Relaxed structures: Mg2HfZn3

The outermost plane of Mg on both faces of a (101) film of Mg2HfZn3 was replaced by Li, Ca or In. The film has 24 atoms in its cell. They relaxed, at the in-plane lattice that an earlier step gave it.

A (101) film of Mg2HfZn3, about 12 Å thick ({310} on the underlying cubic axes), relaxed in PBEsol:
24
Lattice="10.8419 0 0 0 3.1405 0 0 0 24.0362" pbc="T T F"
Zn 0.87 1.57 6.308
Mg 6.878 0 6.542
Zn 4.597 1.57 7.182
Hf 9.977 0 7.73
Mg 2.413 0 8.116
Zn 7.782 1.57 8.662
Mg 5.559 0 9.386
Zn 0.512 1.57 9.634
Zn 3.416 1.57 10.268
Hf 9.109 0 10.604
Zn 6.845 1.57 11.377
Mg 1.575 0 11.686
Mg 4.71 0 12.35
Zn 10.282 1.57 12.659
Hf 8.018 0 13.432
Zn 2.869 1.57 13.768
Zn 5.773 1.57 14.402
Mg 0.726 0 14.65
Zn 9.345 1.57 15.375
Mg 3.872 0 15.92
Hf 7.15 0 16.306
Zn 1.689 1.57 16.854
Mg 10.249 0 17.495
Zn 5.415 1.57 17.728

A (101) film of Mg2HfZn3, about 12 Å thick ({310} on the underlying cubic axes), with Li for the outermost Mg, relaxed in PBEsol:
24
Lattice="10.8419 0 0 0 3.1405 0 0 0 24.4287" pbc="T T F"
Zn 0.901 1.57 6.553
Li 6.694 0 6.758
Zn 4.586 1.57 7.725
Hf 9.946 0 7.897
Mg 2.337 0 8.434
Zn 7.757 1.57 8.615
Mg 5.767 0 9.722
Zn 0.379 1.57 9.861
Zn 3.569 1.57 10.422
Hf 9.001 0 10.757
Mg 1.656 0 11.79
Zn 6.796 1.57 11.775
Mg 4.63 0 12.639
Zn 10.331 1.57 12.653
Hf 8.126 0 13.671
Zn 2.716 1.57 14.006
Zn 5.906 1.57 14.567
Mg 0.518 0 14.707
Zn 9.37 1.57 15.814
Mg 3.948 0 15.994
Hf 7.182 0 16.531
Zn 1.699 1.57 16.703
Li 10.434 0 17.671
Zn 5.385 1.57 17.875

A (101) film of Mg2HfZn3, about 12 Å thick ({310} on the underlying cubic axes), with Ca for the outermost Mg, relaxed in PBEsol:
24
Lattice="10.8419 0 0 0 3.1405 0 0 0 24.4287" pbc="T T F"
Ca 6.976 0 6.367
Zn 0.738 1.57 6.451
Zn 4.587 1.57 7.394
Hf 9.972 0 7.988
Mg 2.364 0 8.242
Zn 7.767 1.57 8.857
Mg 5.571 0 9.523
Zn 0.534 1.57 9.89
Zn 3.394 1.57 10.385
Hf 9.108 0 10.82
Zn 6.834 1.57 11.547
Mg 1.608 0 11.934
Mg 4.677 0 12.494
Zn 10.293 1.57 12.881
Hf 8.019 0 13.608
Zn 2.891 1.57 14.044
Zn 5.751 1.57 14.539
Mg 0.715 0 14.905
Zn 9.36 1.57 15.571
Mg 3.922 0 16.187
Hf 7.155 0 16.44
Zn 1.698 1.57 17.034
Zn 5.548 1.57 17.977
Ca 10.151 0 18.062

A (101) film of Mg2HfZn3, about 12 Å thick ({310} on the underlying cubic axes), with In for the outermost Mg, relaxed in PBEsol:
24
Lattice="10.8419 0 0 0 3.1405 0 0 0 24.4287" pbc="T T F"
Zn 0.913 1.57 6.531
In 7.059 0 6.592
Zn 4.73 1.57 7.242
Hf 9.971 0 7.893
Mg 2.528 0 8.271
Zn 7.775 1.57 8.951
Mg 5.527 0 9.526
Zn 0.582 1.57 9.743
Zn 3.392 1.57 10.532
Hf 9.158 0 10.811
Zn 6.876 1.57 11.502
Mg 1.518 0 11.884
Mg 4.767 0 12.545
Zn 10.251 1.57 12.926
Hf 7.97 0 13.618
Zn 2.893 1.57 13.896
Zn 5.704 1.57 14.686
Mg 0.758 0 14.902
Zn 9.352 1.57 15.478
Mg 3.757 0 16.158
Hf 7.156 0 16.536
Zn 1.556 1.57 17.187
In 10.068 0 17.837
Zn 5.373 1.57 17.897
